Computed properties of Zr2SeTe3 (P-3m1)

This crystal was derived from Mo2SeTe3 (P3m1) by replacing Mo by W, then rearranging the Se and Te atoms into a pattern of space group P-3m1, then replacing W by Zr.

We optimised the atoms and lattice with plane-wave PBE+D3(BJ) in our DFT code, keeping the symmetry. We then ran r2SCAN (VASP) on the result.

Computing times, on virtual CPUs of a shared Intel Xeon (Granite Rapids) server
Method | k-points | One run
PBE+D3(BJ) (our DFT code) | 10×10×1 | 80 s on 1 CPU
r2SCAN (VASP) | 10×10×1 | not given
HSE06 (our DFT code) | 6×6×1 | 2.5 min on 4 CPUs
One run is the wall time to compute the 12-atom cell from scratch, at fixed geometry with those k-points, plus any analysis of its bands, orbitals and charges, which differs between methods.

The density of states is a broadened average over interpolated bands, and can be 20% or more from the value at the Fermi level itself.

The crystal is trigonal (P-3m1). Its primitive cell in POSCAR format:
Zr2SeTe3
1.0
3.8183 0 0
-1.9092 3.3068 0
0 0 26.6137
Te Zr Se
6 4 2
Direct
0 0 0.0568
0 0 0.5567
0.6667 0.3333 0.4402
0.6667 0.3333 0.94
0.6667 0.3333 0.7992
0 0 0.1976
0 0 0.3674
0 0 0.8696
0.6667 0.3333 0.1273
0.6667 0.3333 0.6295
0.6667 0.3333 0.3093
0 0 0.6875

Property | PBE+D3(BJ) | r2SCAN
Formation energy (eV/atom) | −0.876 | n/a
Volume per atom (Å³) | 28.00 | n/a
Density of states within 0.4 eV of E_F (states/eV per atom) | 0.46 | 0.29

It has no band gap in PBE+D3(BJ), and the states at the Fermi level are mainly Zr d and Te p.